Relaxed structures: Cu3PS4

In Cu3PS4, one Cu atom in 12 (site 1 of 2) was replaced by Sc or Hf. All runs used one cell of 32 atoms, in which the atoms and the lattice relaxed.

Sc substituting for Cu (site 1 of 2) in Cu3PS4 (Pmn21), 1 in 12, relaxed in r2SCAN (VASP):
32
Lattice="0 6.2213 6.2672 0 -6.1532 6.1947 7.3153 0.034 6.231" pbc="T T T"
S 0 -0.72 2.268
P 0 1.233 3.128
S 0 -4.94 5.244
S 2.142 -2.044 5.307
S 3.626 0.894 5.405
S 0 0.697 5.987
Cu 1.905 -4.129 6.163
P 3.761 -1.027 6.162
Cu 0 5.31 6.268
Cu 1.801 1.963 6.424
Sc 0 -1.511 6.641
S 3.66 -0.994 8.247
S 1.738 -4.014 8.389
S 5.577 2.174 8.426
S 1.749 2.155 8.719
S 0 -0.796 9.033
Cu 3.576 -5.138 9.294
Cu 5.531 -1.823 9.284
Cu 3.739 1.049 9.331
Cu 1.784 4.364 9.32
Cu 1.913 -1.99 9.386
P 0 1.263 9.424
Cu 5.402 4.198 9.422
S 5.174 -2.01 11.538
S 3.69 0.928 11.636
S 1.871 -2.035 11.717
S 5.445 4.153 11.753
Cu 5.41 -4.095 12.394
P 3.555 -0.993 12.393
Cu 5.515 1.997 12.655
S 3.656 -0.96 14.478
S 5.567 2.189 14.95

Hf substituting for Cu (site 1 of 2) in Cu3PS4 (Pmn21), 1 in 12, spin-polarized, relaxed in r2SCAN (VASP):
32
Lattice="0 6.2938 6.3268 0 -6.1678 6.1956 7.2983 0.063 6.2612" pbc="T T T"
S 0 -0.759 2.163
P 0 1.147 3.093
S 0 -5.058 5.232
S 1.956 -1.995 5.325
S 3.669 0.944 5.464
S 0 0.917 6.074
Cu 1.822 -4.084 6.184
P 3.755 -0.994 6.215
Cu 0 5.282 6.241
Cu 1.914 2.036 6.491
Hf 0 -1.289 6.628
S 3.68 -0.956 8.316
S 1.728 -4.045 8.425
S 3.618 5.275 8.381
S 5.571 2.186 8.491
S 1.758 2.199 8.794
S 0 -0.795 9.061
Cu 5.553 -1.82 9.324
Cu 3.566 -5.146 9.353
Cu 1.92 -1.996 9.37
Cu 3.732 1.085 9.418
Cu 5.378 4.235 9.435
Cu 1.745 4.411 9.39
P 0 1.305 9.487
S 5.342 -1.932 11.587
S 1.905 -2.013 11.731
S 3.629 1.007 11.725
S 5.394 4.218 11.797
Cu 5.476 -4.021 12.445
P 3.543 -0.931 12.476
Cu 5.384 2.099 12.752
S 5.541 2.262 15.055

Hf substituting for Cu (site 1 of 2) in Cu3PS4 (Pmn21), 1 in 12, spin-polarized, relaxed in PBEsol (VASP) (doubtful):
32
Lattice="0 6.2444 6.2849 0 -6.0928 6.1281 7.2505 0.0758 6.2065" pbc="T T T"
S 0 -0.741 2.142
P 0 1.151 3.112
S 0 -4.985 5.193
S 1.937 -1.96 5.25
S 3.646 0.973 5.411
S 0 0.818 6.034
Cu 1.81 -4.017 6.117
P 3.732 -0.986 6.155
Cu 0 5.245 6.19
Cu 1.874 2 6.419
Hf 0 -1.395 6.644
S 1.726 -3.964 8.342
S 3.662 -0.899 8.276
S 5.525 2.204 8.421
S 3.589 5.27 8.354
S 1.773 2.216 8.688
S 0 -0.771 9.032
Cu 5.519 -1.781 9.223
Cu 3.55 -5.047 9.266
Cu 1.917 -1.934 9.275
Cu 3.7 1.122 9.344
Cu 1.732 4.387 9.301
P 0 1.332 9.391
Cu 5.333 4.234 9.353
S 5.314 -1.885 11.456
S 1.853 -1.99 11.611
S 3.605 1.049 11.618
S 5.397 4.178 11.689
Cu 5.441 -3.941 12.323
P 3.519 -0.91 12.362
Cu 5.376 2.076 12.626
S 5.478 2.292 14.894
